Computed properties of Tl2SnZn2Te4 (C2/m)

Tl2SnZn2Te4 was derived from Cs2SnZn2Te4 (C2/m) by replacing Cs by Tl.

HSE06: hybrid DFT (our DFT code), gave the structure
r2SCAN: meta-GGA DFT (our DFT code), relaxed for itself
r2SCAN+SOC: meta-GGA DFT (our DFT code), relaxed for itself

Computing times, on virtual CPUs of a shared AMD EPYC server
Method | k-points | One run
HSE06 (our DFT code) | 4×4×2 | 54 s on 2 CPUs
r2SCAN (our DFT code) | 5×5×3 | 90 s on 1 CPU
SCAN+rVV10 (VASP) | 5×5×3 | not given
r2SCAN+SOC (our DFT code) | 5×5×3 | 1.9 min on 2 CPUs
HISS (our DFT code) | 4×4×2 | 52 s on 2 CPUs
One run is the wall time to compute the 9-atom cell from scratch, at fixed geometry with those k-points, plus any analysis of its bands, orbitals and charges, which differs between methods. Semilocal runs correct the energies, forces and stresses of HSE06 (our DFT code) and HISS (our DFT code) for a coarse k-mesh, and a single run's time leaves them out.

The HSE06 k-mesh is coarse, which can put its gap about 0.05 eV off.

The crystal is monoclinic (C2/m). Its primitive cell in JSON:
{"lattice_angstrom": [[0.0, -4.3901, 0.0], [-8.3064, 2.195, -0.048], [2.7998, 0.0, -7.9725]], "species": ["Zn", "Zn", "Sn", "Te", "Te", "Te", "Te", "Tl", "Tl"], "fractional": [[0.6745, 0.3489, 0.9798], [0.3255, 0.6511, 0.0202], [0.0, 0.0, 0.0], [0.7963, 0.5926, 0.82], [0.2037, 0.4074, 0.18], [0.5224, 0.0449, 0.7486], [0.4776, 0.9551, 0.2514], [0.8785, 0.757, 0.4449], [0.1215, 0.243, 0.5551]]}

Band gap (eV): HSE06 gives 0.86, r2SCAN gives 0.55, r2SCAN+SOC gives 0.52
Formation energy (eV/atom): HSE06 gives −0.407, r2SCAN gives −0.384, r2SCAN+SOC gives −0.348
Volume per atom (Å³): HSE06 gives 32.37, r2SCAN gives 32.15, r2SCAN+SOC gives 32.02
Harmonic-mean electron mass (m_e): r2SCAN gives 0.233

In HSE06 the gap is indirect. PBEsol in our DFT code disagrees on the band gap, giving 0.19 eV. Local-orbital LDA in the program SIESTA disagrees on the band gap, giving 0.21 eV.

At 0 K, HSE06 finds no imaginary vibration at the zone centre.